SrMnF6 (R-3m)

The starting structure is a calculated one from the Materials Cloud three-dimensional crystals database, as copied in the data set Massive Atomic Diversity.

Our DFT code relaxed the cell in HSE06, with our DFT code's soft PAW datasets, plane waves to 420 eV, Gaussian smearing of 0.02 eV. A copy was also relaxed with r2SCAN (our DFT code), local-orbital PBEsol+U (SIESTA; U = 4 eV on Mn 3d) and the machine-learned potential PET-OMat-S.

Computing times, on virtual CPUs of a shared AMD EPYC server
Method | k-points | One run
HSE06 (our DFT code) | 6×6×6 | 50 s on 4 CPUs
r2SCAN (our DFT code) | 6×6×6 | 42 s on 1 CPU
PBEsol+U (SIESTA) | 6×6×6 | not given
r2SCAN+rVV10 (our DFT code) | 6×6×6 | 18 s on 1 CPU
HISS (our DFT code) | 3×3×3 | 37 s on 1 CPU
PET-OMat-S | n/a | under 1 s on 1 CPU
PBEsol+DMFT (w2dynamics) | 8×8×8 | not given
One run is the wall time to compute the 8-atom cell from scratch, at fixed geometry with those k-points, plus any analysis of its bands, orbitals and charges, which differs between methods. DMFT's k-points and times are for primitive cells, which can have fewer atoms, and one run covers its bands and all the iterations of its loop.

The formation energy's elemental references include antiferromagnetic fcc Mn. Bulk SrMnF6 was computed with parallel spins. At its relaxed geometry under PBEsol, the lower of two antiparallel starts ends within 15 meV per magnetic atom, so the true order is left open.

The crystal is trigonal (R-3m). Its primitive cell in fractional coordinates:
a, b, c = 4.725, 4.725, 4.725 Å; α, β, γ = 98.81°, 98.81°, 98.81°
F 0.7748 0.429 0.7748
F 0.2252 0.571 0.2252
F 0.7748 0.7748 0.429
F 0.2252 0.2252 0.571
F 0.429 0.7748 0.7748
F 0.571 0.2252 0.2252
Mn 0.5 0.5 0.5
Sr 0 0 0

At 0 K, PBEsol in our DFT code finds it unstable, with imaginary vibration at the zone centre (down to 30i cm⁻¹).

Property | HSE06 | r2SCAN | PBEsol+U | PET-OMat-S
Band gap (eV) | 5.37 | 3.36 | 2.75 | n/a
Formation energy (eV/atom) | −3.105 | −3.342 | n/a | n/a
Spin moment per atom (μB) | 0.38 | 0.38 | 0.38 | n/a
Volume per atom (Å³) | 12.67 | 12.36 | 12.34 | 13.12
Bulk modulus (GPa) | n/a | n/a | 67 | 54
Harmonic-mean hole mass (m_e) | n/a | 4.26 | 2.87 | n/a
Shear modulus (GPa) | n/a | n/a | 27 | 15
Debye temperature from elasticity (K) | n/a | n/a | 359 | 275

Dynamical mean-field theory (PBEsol+DMFT in w2dynamics; U = 6.8 eV and J = 0.76 eV on Mn d; a static U of 12 eV on F p) describes the paramagnet at 600 K. Such results depend on U and J, and a gap is typically 0.6 eV off. The paramagnet is an insulator, whose states are 73% Mn d just below the gap and 84% just above. It has a gap of about 3.3 eV and unscreened d moments of up to 2.9 μB.